Relaxed structures: C8O4Te2

Biaxial strain was applied to C8O4Te2 in the (001) plane. Positive strain is tensile. The atoms and the rest of the lattice relaxed, so that the only stress is the imposed one.

C8O4Te2 (Pnnm), relaxed in HSE06+D3 (VASP):
{"group": "Pnnm", "cell": {"a": 4.424, "b": 8.869, "c": 12.106}, "sites": [["C", "8h", 0.0805, 0.9332, 0.1219], ["C", "8h", 0.0858, 0.925, 0.2447], ["O", "8h", 0.1787, 0.8394, 0.3142], ["Te", "4g", 0.2434, 0.2956, 0.5]]}

C8O4Te2 (Pnnm), +1% biaxial strain in the (001) plane, relaxed in HSE06+D3 (VASP) (doubtful: two programs disagree under rVV10):
{"group": "Pnnm", "cell": {"a": 4.459, "b": 8.953, "c": 12.08}, "sites": [["C", "8h", 0.0794, 0.9337, 0.1222], ["C", "8h", 0.0838, 0.9252, 0.2453], ["O", "8h", 0.1739, 0.8394, 0.3146], ["Te", "4g", 0.2458, 0.2975, 0.5]]}

C8O4Te2 (Pnnm), +1% biaxial strain in the (001) plane, relaxed in rVV10 (our DFT code) (doubtful: two programs disagree under rVV10):
{"group": "Pnnm", "cell": {"a": 4.243, "b": 8.883, "c": 12.051}, "sites": [["C", "8h", 0.0831, 0.9321, 0.1243], ["C", "8h", 0.0883, 0.9242, 0.2483], ["O", "8h", 0.1851, 0.8375, 0.3191], ["Te", "4g", 0.2324, 0.2919, 0.5]]}

C8O4Te2 (Pnnm), +1% biaxial strain in the (001) plane, relaxed in r2SCAN+D3(BJ) (our DFT code) (doubtful: two programs disagree under rVV10):
{"group": "Pnnm", "cell": {"a": 4.288, "b": 8.841, "c": 12.13}, "sites": [["C", "8h", 0.0818, 0.9323, 0.1225], ["C", "8h", 0.0878, 0.924, 0.2456], ["O", "8h", 0.1838, 0.838, 0.3147], ["Te", "4g", 0.2397, 0.2938, 0.5]]}

C8O4Te2 (Pnnm), +2% biaxial strain in the (001) plane, relaxed in HSE06+D3 (VASP):
{"group": "Pnnm", "cell": {"a": 4.503, "b": 9.042, "c": 12.037}, "sites": [["C", "8h", 0.0781, 0.9343, 0.1225], ["C", "8h", 0.0822, 0.9256, 0.246], ["O", "8h", 0.1702, 0.84, 0.3153], ["Te", "4g", 0.2487, 0.2992, 0.5]]}

C8O4Te2 (Pnnm), +2% biaxial strain in the (001) plane, relaxed in rVV10 (our DFT code):
{"group": "Pnnm", "cell": {"a": 4.285, "b": 8.971, "c": 12.005}, "sites": [["C", "8h", 0.0817, 0.9326, 0.1247], ["C", "8h", 0.0866, 0.9245, 0.2492], ["O", "8h", 0.1811, 0.8379, 0.3199], ["Te", "4g", 0.2358, 0.2937, 0.5]]}

C8O4Te2 (Pnnm), +2% biaxial strain in the (001) plane, relaxed in r2SCAN+D3(BJ) (our DFT code):
{"group": "Pnnm", "cell": {"a": 4.331, "b": 8.928, "c": 12.084}, "sites": [["C", "8h", 0.081, 0.933, 0.1228], ["C", "8h", 0.0871, 0.9246, 0.2464], ["O", "8h", 0.1823, 0.8391, 0.3154], ["Te", "4g", 0.2421, 0.2958, 0.5]]}

C8O4Te2 (Pnnm), +3% biaxial strain in the (001) plane, relaxed in HSE06+D3 (VASP):
{"group": "Pnnm", "cell": {"a": 4.547, "b": 9.13, "c": 12.0}, "sites": [["C", "8h", 0.0765, 0.9347, 0.1228], ["C", "8h", 0.0797, 0.9257, 0.2468], ["O", "8h", 0.164, 0.8399, 0.316], ["Te", "4g", 0.2477, 0.8008, 0]]}

C8O4Te2 (Pnnm), +3% biaxial strain in the (001) plane, relaxed in rVV10 (our DFT code):
{"group": "Pnnm", "cell": {"a": 4.327, "b": 9.059, "c": 11.955}, "sites": [["C", "8h", 0.0806, 0.9332, 0.1252], ["C", "8h", 0.0849, 0.9248, 0.2502], ["O", "8h", 0.1768, 0.8382, 0.3208], ["Te", "4g", 0.2381, 0.2957, 0.5]]}

C8O4Te2 (Pnnm), +3% biaxial strain in the (001) plane, relaxed in r2SCAN+D3(BJ) (our DFT code):
{"group": "Pnnm", "cell": {"a": 4.373, "b": 9.016, "c": 12.045}, "sites": [["C", "8h", 0.0795, 0.9334, 0.1232], ["C", "8h", 0.0848, 0.9248, 0.2471], ["O", "8h", 0.1766, 0.839, 0.3161], ["Te", "4g", 0.2453, 0.2975, 0.5]]}

C8O4Te2 (Pnnm), +3% biaxial strain in the (001) plane, other dimensions held, relaxed in HSE06+D3 (VASP):
{"group": "Pnnm", "cell": {"a": 4.547, "b": 9.13, "c": 12.105}, "sites": [["C", "8h", 0.0764, 0.9346, 0.1221], ["C", "8h", 0.0801, 0.9258, 0.2451], ["O", "8h", 0.1651, 0.8404, 0.3138], ["Te", "4g", 0.2458, 0.8006, 0]]}

C8O4Te2 (Pnnm), +3% biaxial strain in the (001) plane, other dimensions held, relaxed in rVV10 (our DFT code):
{"group": "Pnnm", "cell": {"a": 4.327, "b": 9.059, "c": 12.101}, "sites": [["C", "8h", 0.0795, 0.9329, 0.1243], ["C", "8h", 0.0832, 0.9244, 0.248], ["O", "8h", 0.1722, 0.8375, 0.318], ["Te", "4g", 0.2417, 0.2952, 0.5]]}

C8O4Te2 (Pnnm), +3% biaxial strain in the (001) plane, other dimensions held, relaxed in r2SCAN+D3(BJ) (our DFT code):
{"group": "Pnnm", "cell": {"a": 4.373, "b": 9.016, "c": 12.163}, "sites": [["C", "8h", 0.079, 0.9333, 0.1224], ["C", "8h", 0.0843, 0.9247, 0.2453], ["O", "8h", 0.1753, 0.8391, 0.3138], ["Te", "4g", 0.2477, 0.2972, 0.5]]}
